Monoclinic SrPt4Bi6 from first principles

This crystal was built from SrPt4As6 (C2/c) by replacing As by Bi.

How was it computed?
We optimised the atoms and lattice with plane-wave r2SCAN in VASP, keeping the symmetry. For comparison we relaxed it with PBEsol (VASP) and the machine-learned potential MACE-MPA-0.

Computing times, on virtual CPUs of a shared Intel Xeon server
Method | k-points | One run
r2SCAN (VASP) | 5×5×3 | 5.4 min on 16 CPUs
PBEsol (VASP) | 5×5×3 | 3.2 min on 16 CPUs
HSE06 (VASP) | 3×3×2 | 44 min on 16 CPUs
MACE-MPA-0 | n/a | under 1 s on 1 CPU
One run is the wall time to compute the 22-atom cell from scratch, at fixed geometry with those k-points, plus any analysis of its bands, orbitals and charges, which differs between methods.

The density of states is a broadened average over interpolated bands, and can be 20% or more from the value at the Fermi level itself.

Where are the atoms?
{"space_group": "C2/c (No. 15)", "abc_angstrom": [9.598, 9.304, 13.492], "angles": [90, 91.49, 90], "sites": [["Bi", "8f", 0.3719, 0.0153, 0.3136], ["Bi", "8f", 0.381, 0.2546, 0.0626], ["Bi", "8f", 0.252, 0.1166, 0.5628], ["Sr", "4e", 0, 0.085, 0.25], ["Pt", "4a", 0, 0, 0], ["Pt", "4b", 0, 0.5, 0], ["Pt", "8f", 0.2813, 0.2833, 0.2497]]}

What does the calculation predict?
Property | Method and value
Formation energy (eV/atom) | r2SCAN gives −0.408, PBEsol gives −0.333, MACE-MPA-0 gives −0.378
Volume per atom (Å³) | r2SCAN gives 27.37, PBEsol gives 26.78, MACE-MPA-0 gives 27.98
Bulk modulus (GPa) | MACE-MPA-0 gives 69
Density of states within 0.4 eV of E_F (states/eV per atom) | r2SCAN gives 0.27, PBEsol gives 0.31

It has no band gap in r2SCAN, and the states at the Fermi level are mainly Bi p and Pt d.

What is known of its stability?
At 0 K, MACE-MPA-0 finds no imaginary vibration at the zone centre.